Relaxed structures: HfSi2O6

Biaxial strain was applied to HfSi2O6 in the (100) plane. Positive strain is tensile. Indices refer to the conventional cell of the ordered crystal (C222). The atoms and the rest of the lattice relaxed, so that the only stress is the imposed one.

HfSi2O6 (C222), unstable to distortion according to a learned potential, relaxed in PBE (GPAW):
{"group": "C222", "cell": {"a": 5.239, "b": 9.943, "c": 6.047}, "sites": [["Hf", "2b", 0, 0.5, 0], ["O", "4h", 0, 0.2224, 0.5], ["O", "8l", 0.206, 0.383, 0.1885], ["Si", "4k", 0.25, 0.25, 0.3441]]}

HfSi2O6 (C222), -0.8% biaxial strain in the (100) plane, relaxed in PBE (GPAW):
{"group": "C222", "cell": {"a": 5.281, "b": 9.864, "c": 5.999}, "sites": [["Hf", "2b", 0, 0.5, 0], ["O", "4h", 0, 0.2236, 0.5], ["O", "8l", 0.2086, 0.3841, 0.1887], ["Si", "4k", 0.25, 0.25, 0.345]]}

HfSi2O6 (C222), -1.6% biaxial strain in the (100) plane, relaxed in PBE (GPAW):
{"group": "C222", "cell": {"a": 5.323, "b": 9.785, "c": 5.95}, "sites": [["Hf", "2b", 0, 0.5, 0], ["O", "4h", 0, 0.2248, 0.5], ["O", "8l", 0.2111, 0.3852, 0.1889], ["Si", "4k", 0.25, 0.25, 0.3459]]}

HfSi2O6 (C222), -2.4% biaxial strain in the (100) plane, relaxed in PBE (GPAW):
{"group": "C222", "cell": {"a": 5.364, "b": 9.705, "c": 5.902}, "sites": [["Hf", "2b", 0, 0.5, 0], ["O", "4h", 0, 0.226, 0.5], ["O", "8l", 0.2137, 0.3864, 0.1891], ["Si", "4k", 0.25, 0.25, 0.3468]]}

HfSi2O6 (C222), -2.4% biaxial strain in the (100) plane, other dimensions held, relaxed in PBE (GPAW):
{"group": "C222", "cell": {"a": 5.239, "b": 9.705, "c": 5.902}, "sites": [["Hf", "2b", 0, 0.5, 0], ["O", "4h", 0, 0.2265, 0.5], ["O", "8l", 0.2199, 0.3867, 0.1864], ["Si", "4k", 0.25, 0.25, 0.3431]]}
